Relaxed structures: Pt

Films of Pt with (001) faces were cut to different thicknesses. Each has the bulk's composition, and bare surfaces. The in-plane lattice was held at the bulk's, and all atoms relaxed.

The (001) surface of Pt (Fm-3m), 7.9 Å film, relaxed in PBE (Quantum ESPRESSO):
4
Lattice="2.8044 0 0 0 2.8044 0 0 0 18.9522" pbc="T T F"
Pt 1.402 1.402 6.569
Pt 0 0 8.494
Pt 1.402 1.402 10.458
Pt 0 0 12.383

The (001) surface of Pt (Fm-3m), 11.9 Å film, relaxed in PBE (Quantum ESPRESSO):
6
Lattice="2.8044 0 0 0 2.8044 0 0 0 22.9204" pbc="T T F"
Pt 1.402 1.402 6.557
Pt 0 0 8.488
Pt 1.402 1.402 10.47
Pt 0 0 12.451
Pt 1.402 1.402 14.432
Pt 0 0 16.364
